Ag5Sn (C2)

The starting structure is a calculated one from the Alexandria database (agm002132892).

We optimised the atoms and lattice with plane-wave PBEsol in our DFT code, keeping the symmetry. For comparison we relaxed it with the machine-learned potential MACE-MPA-0.

Computing times, on virtual CPUs of a shared AMD EPYC server
Method | k-points | One run
PBEsol (our DFT code) | 9×9×8 | 2.6 min on 1 CPU
MS-B86bl (VASP) | 9×9×8 | not given
r2SCAN (our DFT code) | 9×9×8 | 1.7 min on 1 CPU
HSE06 (our DFT code) | 7×7×7 | 73 s on 6 CPUs
MACE-MPA-0 | n/a | under 1 s on 1 CPU
One run is the wall time to compute the 6-atom cell from scratch, at fixed geometry with those k-points, plus any analysis of its bands, orbitals and charges, which differs between methods.

The relaxed crystal lies within 0.1 Å of the higher symmetry R32. In a test of crystals so near a higher symmetry, about one in twenty had stopped over 1 meV per atom short of its minimum. The plasma energy is the unscreened one, from the bands' slopes on the Fermi surface, which was sampled on a fine grid of its own, and not on the k-mesh. It is not the plasmon's energy, which is shifted by transitions between bands. Among metals that have been measured, Drude fits to optical data mostly come within 10% of such values for simple and noble metals. They are up to about 40% lower for transition metals and their compounds, and lower still for strongly correlated ones. The mean over directions is a root mean square. The resistivity is only the part that phonons cause in a perfect, ordered crystal, by the Boltzmann equation with harmonic phonons and no thermal expansion. In tests, half of 74 compounds measured 1.1 to 2 times r2SCAN's value, or 1.2 to 2.1 times PBEsol's, in part from their defects. A quarter measured more, carbides often several times as much, and a few about a third less than was computed. The mean over directions is the inverse of the mean conductivity, and is near a polycrystal's value. A review of the runs doubts the formation energy from HSE06 (our DFT code), as the result may owe much to the strain of another method's geometry.

The crystal is monoclinic, C2 (No. 5), with a = 8.792 Å, b = 5.049 Å, c = 5.612 Å, β = 122.1°. Its sites are Ag 2a (0, 0.001, 0), 4c (0.165, 0.505, 0.000), 4c (0.333, 0.169, 0.498); Sn 2b (0, 0.169, 1/2).

Property | PBEsol | MACE-MPA-0
Formation energy (eV/atom) | −0.037 | −0.013
Volume per atom (Å³) | 17.59 | 18.96
Resistivity from phonons at 300 K (mean over directions), in μΩ cm | 9.07 | n/a
Drude plasma energy (mean over directions), in eV | 6.31 | n/a

It has no band gap in PBEsol. It has none in HSE06 either.

At 0 K, PBEsol finds no imaginary vibration in a supercell of 48 atoms.